Relaxed structures: AlB2P2As

In AlB2P2As, every B atom was replaced by Ga or In. Each began in the structure of AlB2P2As, and the atoms and the lattice relaxed within its symmetry.

AlB2P2As (I-4m2), relaxed in PBE (GPAW):
{"group": "I-4m2", "cell": {"a": 3.467, "c": 15.305}, "sites": [["Al", "2a", 0, 0, 0], ["As", "2d", 0, 0.5, 0.75], ["B", "4e", 0, 0, 0.3289], ["P", "4f", 0, 0.5, 0.1009]]}

AlIn2P2As (I-4m2), relaxed in PBE (GPAW):
{"group": "I-4m2", "cell": {"a": 4.147, "c": 17.631}, "sites": [["Al", "2a", 0, 0, 0], ["As", "2d", 0, 0.5, 0.75], ["In", "4e", 0, 0, 0.3416], ["P", "4f", 0, 0.5, 0.0718]]}
